Relaxed structures: K3ScCl6

A uniaxial stress strained K3ScCl6 along [0001]. Positive strain is tensile. Indices refer to the conventional cell of the ordered crystal (R-3). The atoms and the rest of the lattice relaxed, so that the only stress is the imposed one.

K3ScCl6 (R-3), relaxed in LDA (VASP):
{"group": "R-3", "cell": {"a": 7.499, "c": 17.023}, "sites": [["Cl", "18f", 0.0404, 0.2847, 0.5835], ["K", "3a", 0, 0, 0], ["K", "6c", 0, 0, 0.2717], ["Sc", "3b", 0, 0, 0.5]]}

K3ScCl6 (R-3), relaxed in HSE12 (our DFT code):
{"group": "R-3", "cell": {"a": 7.717, "c": 18.049}, "sites": [["Cl", "18f", 0.0406, 0.2811, 0.5804], ["K", "3a", 0, 0, 0], ["K", "6c", 0, 0, 0.2756], ["Sc", "3b", 0, 0, 0.5]]}

K3ScCl6 (R-3), +0.8% uniaxial strain along [0001], relaxed in HSE06 (our DFT code):
{"group": "R-3", "cell": {"a": 7.712, "c": 18.235}, "sites": [["Cl", "18f", 0.0407, 0.2813, 0.5799], ["K", "3a", 0, 0, 0], ["K", "6c", 0, 0, 0.2769], ["Sc", "3b", 0, 0, 0.5]]}

K3ScCl6 (R-3), +0.8% uniaxial strain along [0001], relaxed in PBEsol (our DFT code):
{"group": "R-3", "cell": {"a": 7.626, "c": 17.835}, "sites": [["Cl", "18f", 0.0409, 0.2825, 0.581], ["K", "3a", 0, 0, 0], ["K", "6c", 0, 0, 0.2764], ["Sc", "3b", 0, 0, 0.5]]}

K3ScCl6 (R-3), +0.8% uniaxial strain along [0001], relaxed in r2SCAN (our DFT code):
{"group": "R-3", "cell": {"a": 7.685, "c": 17.91}, "sites": [["Cl", "18f", 0.0432, 0.2836, 0.5811], ["K", "3a", 0, 0, 0], ["K", "6c", 0, 0, 0.2741], ["Sc", "3b", 0, 0, 0.5]]}

K3ScCl6 (R-3), +0.8% uniaxial strain along [0001], relaxed in HSE12 (our DFT code):
{"group": "R-3", "cell": {"a": 7.702, "c": 18.194}, "sites": [["Cl", "18f", 0.0407, 0.2813, 0.58], ["K", "3a", 0, 0, 0], ["K", "6c", 0, 0, 0.2768], ["Sc", "3b", 0, 0, 0.5]]}

K3ScCl6 (R-3), +1.6% uniaxial strain along [0001], relaxed in HSE06 (our DFT code):
{"group": "R-3", "cell": {"a": 7.698, "c": 18.38}, "sites": [["Cl", "18f", 0.0407, 0.2816, 0.5796], ["K", "3a", 0, 0, 0], ["K", "6c", 0, 0, 0.278], ["Sc", "3b", 0, 0, 0.5]]}

K3ScCl6 (R-3), +1.6% uniaxial strain along [0001], relaxed in PBEsol (our DFT code):
{"group": "R-3", "cell": {"a": 7.612, "c": 17.976}, "sites": [["Cl", "18f", 0.041, 0.2828, 0.5807], ["K", "3a", 0, 0, 0], ["K", "6c", 0, 0, 0.2776], ["Sc", "3b", 0, 0, 0.5]]}

K3ScCl6 (R-3), +1.6% uniaxial strain along [0001], relaxed in r2SCAN (our DFT code):
{"group": "R-3", "cell": {"a": 7.67, "c": 18.052}, "sites": [["Cl", "18f", 0.0434, 0.2839, 0.5807], ["K", "3a", 0, 0, 0], ["K", "6c", 0, 0, 0.2753], ["Sc", "3b", 0, 0, 0.5]]}

K3ScCl6 (R-3), +1.6% uniaxial strain along [0001], relaxed in HSE12 (our DFT code):
{"group": "R-3", "cell": {"a": 7.688, "c": 18.339}, "sites": [["Cl", "18f", 0.0407, 0.2816, 0.5797], ["K", "3a", 0, 0, 0], ["K", "6c", 0, 0, 0.2779], ["Sc", "3b", 0, 0, 0.5]]}

K3ScCl6 (R-3), +2.4% uniaxial strain along [0001], relaxed in HSE06 (our DFT code):
{"group": "R-3", "cell": {"a": 7.683, "c": 18.524}, "sites": [["Cl", "18f", 0.0408, 0.2819, 0.5792], ["K", "3a", 0, 0, 0], ["K", "6c", 0, 0, 0.2791], ["Sc", "3b", 0, 0, 0.5]]}

K3ScCl6 (R-3), +2.4% uniaxial strain along [0001], relaxed in PBEsol (our DFT code):
{"group": "R-3", "cell": {"a": 7.597, "c": 18.118}, "sites": [["Cl", "18f", 0.0411, 0.2831, 0.5803], ["K", "3a", 0, 0, 0], ["K", "6c", 0, 0, 0.2788], ["Sc", "3b", 0, 0, 0.5]]}

K3ScCl6 (R-3), +2.4% uniaxial strain along [0001], relaxed in r2SCAN (our DFT code):
{"group": "R-3", "cell": {"a": 7.655, "c": 18.195}, "sites": [["Cl", "18f", 0.0436, 0.2842, 0.5803], ["K", "3a", 0, 0, 0], ["K", "6c", 0, 0, 0.2765], ["Sc", "3b", 0, 0, 0.5]]}

K3ScCl6 (R-3), +2.4% uniaxial strain along [0001], relaxed in LDA (VASP):
{"group": "R-3", "cell": {"a": 7.455, "c": 17.433}, "sites": [["Cl", "18f", 0.0413, 0.2858, 0.5822], ["K", "3a", 0, 0, 0], ["K", "6c", 0, 0, 0.2758], ["Sc", "3b", 0, 0, 0.5]]}

K3ScCl6 (R-3), +2.4% uniaxial strain along [0001], relaxed in HSE12 (our DFT code):
{"group": "R-3", "cell": {"a": 7.673, "c": 18.483}, "sites": [["Cl", "18f", 0.0408, 0.2818, 0.5793], ["K", "3a", 0, 0, 0], ["K", "6c", 0, 0, 0.279], ["Sc", "3b", 0, 0, 0.5]]}

K3ScCl6 (R-3), +2.4% uniaxial strain along [0001], other dimensions held, relaxed in HSE06 (our DFT code):
{"group": "R-3", "cell": {"a": 7.728, "c": 18.524}, "sites": [["Cl", "18f", 0.0397, 0.2803, 0.5793], ["K", "3a", 0, 0, 0], ["K", "6c", 0, 0, 0.2794], ["Sc", "3b", 0, 0, 0.5]]}

K3ScCl6 (R-3), +2.4% uniaxial strain along [0001], other dimensions held, relaxed in PBEsol (our DFT code):
{"group": "R-3", "cell": {"a": 7.64, "c": 18.118}, "sites": [["Cl", "18f", 0.0401, 0.2815, 0.5804], ["K", "3a", 0, 0, 0], ["K", "6c", 0, 0, 0.279], ["Sc", "3b", 0, 0, 0.5]]}

K3ScCl6 (R-3), +2.4% uniaxial strain along [0001], other dimensions held, relaxed in r2SCAN (our DFT code):
{"group": "R-3", "cell": {"a": 7.699, "c": 18.195}, "sites": [["Cl", "18f", 0.0426, 0.2827, 0.5804], ["K", "3a", 0, 0, 0], ["K", "6c", 0, 0, 0.2767], ["Sc", "3b", 0, 0, 0.5]]}

K3ScCl6 (R-3), +2.4% uniaxial strain along [0001], other dimensions held, relaxed in HSE12 (our DFT code):
{"group": "R-3", "cell": {"a": 7.717, "c": 18.483}, "sites": [["Cl", "18f", 0.0397, 0.2803, 0.5794], ["K", "3a", 0, 0, 0], ["K", "6c", 0, 0, 0.2793], ["Sc", "3b", 0, 0, 0.5]]}
